Relaxed structures: RbEuS2

In RbEuS2, one S atom in 14 was replaced by Cl, Se or Sb. All runs used one cell of 28 atoms, in which the atoms and the lattice relaxed.

RbEuS2 (R-3m), spin-polarized, relaxed in r2SCAN:
{"group": "R-3m", "cell": {"a": 4.212, "c": 22.699}, "sites": [["Eu", "3b", 0, 0, 0.5], ["Rb", "3a", 0, 0, 0], ["S", "6c", 0, 0, 0.2311]]}

RbEuS2 (R-3m), spin-polarized, relaxed in HSE06:
{"group": "R-3m", "cell": {"a": 4.176, "c": 22.737}, "sites": [["Eu", "3b", 0, 0, 0.5], ["Rb", "3a", 0, 0, 0], ["S", "6c", 0, 0, 0.2305]]}

Cl substituting for S in RbEuS2 (R-3m), 1 in 14, spin-polarized, relaxed in PBEsol:
{"group": "R3", "cell": {"a": 10.96, "c": 22.546}, "sites": [["Cl", "3a", 0, 0, 0.0931], ["Eu", "3a", 0, 0, 0.357], ["Eu", "9b", 0.0493, 0.8023, 0.0214], ["Eu", "9b", 0.1418, 0.4292, 0.3574], ["Rb", "3a", 0, 0, 0.857], ["Rb", "9b", 0.0485, 0.8115, 0.5238], ["Rb", "9b", 0.1396, 0.4234, 0.8582], ["S", "3a", 0, 0, 0.626], ["S", "9b", 0.047, 0.8078, 0.7557], ["S", "9b", 0.0509, 0.8127, 0.2907], ["S", "9b", 0.1429, 0.4271, 0.0888], ["S", "9b", 0.1452, 0.4311, 0.6263]]}

Cl substituting for S in RbEuS2 (R-3m), 1 in 14, spin-polarized, relaxed in r2SCAN:
{"group": "R3", "cell": {"a": 11.171, "c": 22.712}, "sites": [["Cl", "3a", 0, 0, 0.9062], ["Eu", "3a", 0, 0, 0.6436], ["Eu", "9b", 0.0461, 0.2376, 0.3093], ["Eu", "9b", 0.1349, 0.7159, 0.6452], ["Rb", "3a", 0, 0, 0.1429], ["Rb", "9b", 0.0491, 0.2433, 0.8085], ["Rb", "9b", 0.1452, 0.7156, 0.1429], ["S", "3a", 0, 0, 0.3736], ["S", "9b", 0.0473, 0.2354, 0.0396], ["S", "9b", 0.0494, 0.2395, 0.5785], ["S", "9b", 0.1414, 0.7142, 0.9113], ["S", "9b", 0.1456, 0.7172, 0.376]]}

Cl substituting for S in RbEuS2 (R-3m), 1 in 14, spin-polarized, relaxed in HSE06:
{"group": "R3", "cell": {"a": 11.122, "c": 22.766}, "sites": [["Cl", "3a", 0, 0, 0.3357], ["Eu", "3a", 0, 0, 0.0712], ["Eu", "9b", 0.0447, 0.2368, 0.7378], ["Eu", "9b", 0.1337, 0.7165, 0.0744], ["Rb", "3a", 0, 0, 0.5711], ["Rb", "9b", 0.05, 0.2444, 0.237], ["Rb", "9b", 0.1447, 0.7145, 0.5715], ["S", "3a", 0, 0, 0.8015], ["S", "9b", 0.0478, 0.2367, 0.4681], ["S", "9b", 0.0483, 0.2389, 0.0071], ["S", "9b", 0.1418, 0.7131, 0.3403], ["S", "9b", 0.1479, 0.7189, 0.8039]]}

Se substituting for S in RbEuS2 (R-3m), 1 in 14, spin-polarized, relaxed in PBEsol:
{"group": "R3", "cell": {"a": 10.956, "c": 22.613}, "sites": [["Eu", "3a", 0, 0, 0.6433], ["Eu", "9b", 0.0463, 0.2374, 0.3096], ["Eu", "9b", 0.1392, 0.7155, 0.6439], ["Rb", "3a", 0, 0, 0.1429], ["Rb", "9b", 0.0494, 0.2447, 0.8082], ["Rb", "9b", 0.1423, 0.713, 0.1433], ["S", "3a", 0, 0, 0.3745], ["S", "9b", 0.047, 0.2373, 0.5785], ["S", "9b", 0.0485, 0.2371, 0.0405], ["S", "9b", 0.1423, 0.7129, 0.9117], ["S", "9b", 0.1446, 0.7163, 0.3749], ["Se", "3a", 0, 0, 0.9074]]}

Se substituting for S in RbEuS2 (R-3m), 1 in 14, spin-polarized, relaxed in r2SCAN:
{"group": "R3", "cell": {"a": 11.175, "c": 22.772}, "sites": [["Eu", "3a", 0, 0, 0.3566], ["Eu", "9b", 0.0488, 0.8058, 0.0229], ["Eu", "9b", 0.1424, 0.4293, 0.3571], ["Rb", "3a", 0, 0, 0.8572], ["Rb", "9b", 0.0464, 0.8091, 0.5234], ["Rb", "9b", 0.138, 0.422, 0.8584], ["S", "3a", 0, 0, 0.6259], ["S", "9b", 0.0461, 0.8091, 0.7546], ["S", "9b", 0.0494, 0.8111, 0.2921], ["S", "9b", 0.1432, 0.4295, 0.0877], ["S", "9b", 0.1446, 0.4294, 0.6266], ["Se", "3a", 0, 0, 0.0922]]}

Se substituting for S in RbEuS2 (R-3m), 1 in 14, spin-polarized, relaxed in HSE06:
{"group": "R3", "cell": {"a": 11.082, "c": 22.826}, "sites": [["Eu", "3a", 0, 0, 0.3567], ["Eu", "9b", 0.0486, 0.8062, 0.023], ["Eu", "9b", 0.1424, 0.4293, 0.357], ["Rb", "3a", 0, 0, 0.8571], ["Rb", "9b", 0.0464, 0.8089, 0.5233], ["Rb", "9b", 0.1384, 0.4226, 0.8584], ["S", "3a", 0, 0, 0.6263], ["S", "9b", 0.0461, 0.8092, 0.7539], ["S", "9b", 0.0493, 0.8108, 0.2928], ["S", "9b", 0.1431, 0.4295, 0.087], ["S", "9b", 0.1444, 0.4294, 0.6271], ["Se", "3a", 0, 0, 0.0921]]}

Sb substituting for S in RbEuS2 (R-3m), 1 in 14, spin-polarized, relaxed in PBEsol:
{"group": "R3", "cell": {"a": 11.36, "c": 22.393}, "sites": [["Eu", "3a", 0, 0, 0.36], ["Eu", "9b", 0.0342, 0.6066, 0.6884], ["Eu", "9b", 0.1383, 0.4353, 0.3623], ["Rb", "3a", 0, 0, 0.8533], ["Rb", "9b", 0.0439, 0.8156, 0.5262], ["Rb", "9b", 0.1435, 0.4146, 0.8572], ["S", "3a", 0, 0, 0.6291], ["S", "9b", 0.0362, 0.8026, 0.7602], ["S", "9b", 0.0764, 0.8377, 0.2868], ["S", "9b", 0.1428, 0.4278, 0.0933], ["S", "9b", 0.1698, 0.4602, 0.6356], ["Sb", "3a", 0, 0, 0.0277]]}

Sb substituting for S in RbEuS2 (R-3m), 1 in 14, spin-polarized, relaxed in r2SCAN:
{"group": "R3", "cell": {"a": 11.555, "c": 22.723}, "sites": [["Eu", "3a", 0, 0, 0.3598], ["Eu", "9b", 0.0336, 0.606, 0.6894], ["Eu", "9b", 0.1403, 0.4355, 0.3629], ["Rb", "3a", 0, 0, 0.8519], ["Rb", "9b", 0.0433, 0.8152, 0.5263], ["Rb", "9b", 0.1422, 0.4137, 0.858], ["S", "3a", 0, 0, 0.6291], ["S", "9b", 0.0376, 0.8033, 0.7606], ["S", "9b", 0.0752, 0.8363, 0.2871], ["S", "9b", 0.1422, 0.4281, 0.0935], ["S", "9b", 0.1721, 0.4626, 0.6343], ["Sb", "3a", 0, 0, 0.0233]]}

Sb substituting for S in RbEuS2 (R-3m), 1 in 14, spin-polarized, relaxed in HSE06:
{"group": "R3", "cell": {"a": 11.652, "c": 22.827}, "sites": [["Eu", "3a", 0, 0, 0.6407], ["Eu", "9b", 0.0423, 0.2311, 0.3022], ["Eu", "9b", 0.0937, 0.7301, 0.6427], ["Rb", "3a", 0, 0, 0.1504], ["Rb", "9b", 0.0618, 0.255, 0.808], ["Rb", "9b", 0.1446, 0.7037, 0.1402], ["S", "3a", 0, 0, 0.3696], ["S", "9b", 0.04, 0.2315, 0.573], ["S", "9b", 0.0428, 0.2019, 0.0343], ["S", "9b", 0.1399, 0.7077, 0.9055], ["S", "9b", 0.175, 0.7448, 0.3787], ["Sb", "3a", 0, 0, 0.9854]]}
